Relaxed structures: Y2O3

Biaxial strain was applied to Y2O3 in the (001) plane. Positive strain is tensile. The atoms and the rest of the lattice relaxed, so that the only stress is the imposed one.

Y2O3 (Ia-3), -1.2% biaxial strain in the (001) plane, relaxed in r2SCAN (VASP):
{"group": "Ibca", "cell": {"a": 10.484, "b": 10.484, "c": 10.738}, "sites": [["O", "16f", 0.0978, 0.1415, 0.6298], ["O", "16f", 0.1295, 0.097, 0.3602], ["O", "16f", 0.1419, 0.1301, 0.9003], ["Y", "8a", 0, 0, 0], ["Y", "8c", 0.2177, 0, 0.75], ["Y", "8d", 0.25, 0.2173, 0.5], ["Y", "8e", 0, 0.25, 0.2821]]}

Y2O3 (Ia-3), -1.2% biaxial strain in the (001) plane, relaxed in PBEsol (VASP):
{"group": "Ibca", "cell": {"a": 10.415, "b": 10.415, "c": 10.67}, "sites": [["O", "16f", 0.098, 0.1414, 0.6297], ["O", "16f", 0.1294, 0.0973, 0.3603], ["O", "16f", 0.1418, 0.1299, 0.9001], ["Y", "8a", 0, 0, 0], ["Y", "8c", 0.2175, 0, 0.75], ["Y", "8d", 0.25, 0.2171, 0.5], ["Y", "8e", 0, 0.25, 0.2823]]}

Y2O3 (Ia-3), +1.2% biaxial strain in the (001) plane, relaxed in r2SCAN (VASP):
{"group": "Ibca", "cell": {"a": 10.481, "b": 10.739, "c": 10.739}, "sites": [["O", "16f", 0.0967, 0.1397, 0.6298], ["O", "16f", 0.13, 0.0988, 0.36], ["O", "16f", 0.142, 0.1304, 0.9004], ["Y", "8a", 0, 0, 0], ["Y", "8c", 0.2171, 0, 0.75], ["Y", "8d", 0.25, 0.2173, 0.5], ["Y", "8e", 0, 0.25, 0.2823]]}

Y2O3 (Ia-3), +1.2% biaxial strain in the (001) plane, relaxed in PBEsol (VASP):
{"group": "Ibca", "cell": {"a": 10.41, "b": 10.668, "c": 10.668}, "sites": [["O", "16f", 0.0969, 0.1396, 0.6296], ["O", "16f", 0.1299, 0.099, 0.36], ["O", "16f", 0.1419, 0.1302, 0.9002], ["Y", "8a", 0, 0, 0], ["Y", "8c", 0.2169, 0, 0.75], ["Y", "8d", 0.25, 0.2171, 0.5], ["Y", "8e", 0, 0.25, 0.2825]]}

Y2O3 (Ia-3), +2.4% biaxial strain in the (001) plane, relaxed in r2SCAN (VASP):
{"group": "Ibca", "cell": {"a": 10.347, "b": 10.866, "c": 10.866}, "sites": [["O", "16f", 0.0949, 0.1386, 0.6296], ["O", "16f", 0.1302, 0.0993, 0.3607], ["O", "16f", 0.1435, 0.1309, 0.899], ["Y", "8a", 0, 0, 0], ["Y", "8c", 0.2168, 0, 0.75], ["Y", "8d", 0.25, 0.2172, 0.5], ["Y", "8e", 0, 0.25, 0.282]]}

Y2O3 (Ia-3), +2.4% biaxial strain in the (001) plane, relaxed in PBEsol (VASP):
{"group": "Ibca", "cell": {"a": 10.276, "b": 10.795, "c": 10.795}, "sites": [["O", "16f", 0.0952, 0.1386, 0.6295], ["O", "16f", 0.13, 0.0996, 0.3608], ["O", "16f", 0.1434, 0.1306, 0.8989], ["Y", "8a", 0, 0, 0], ["Y", "8c", 0.2166, 0, 0.75], ["Y", "8d", 0.25, 0.217, 0.5], ["Y", "8e", 0, 0.25, 0.2823]]}

Y2O3 (Ia-3), +2.4% biaxial strain in the (001) plane, other dimensions held, relaxed in r2SCAN (VASP):
{"group": "Ibca", "cell": {"a": 10.612, "b": 10.866, "c": 10.866}, "sites": [["O", "16f", 0.0969, 0.1388, 0.6302], ["O", "16f", 0.1306, 0.0989, 0.3608], ["O", "16f", 0.1412, 0.1309, 0.9002], ["Y", "8a", 0, 0, 0], ["Y", "8c", 0.2166, 0, 0.75], ["Y", "8d", 0.25, 0.2167, 0.5], ["Y", "8e", 0, 0.25, 0.2829]]}

Y2O3 (Ia-3), +2.4% biaxial strain in the (001) plane, other dimensions held, relaxed in PBEsol (VASP):
{"group": "Ibca", "cell": {"a": 10.542, "b": 10.795, "c": 10.795}, "sites": [["O", "16f", 0.0972, 0.1388, 0.6301], ["O", "16f", 0.1304, 0.0992, 0.3609], ["O", "16f", 0.1411, 0.1307, 0.9], ["Y", "8a", 0, 0, 0], ["Y", "8c", 0.2163, 0, 0.75], ["Y", "8d", 0.25, 0.2164, 0.5], ["Y", "8e", 0, 0.25, 0.2833]]}
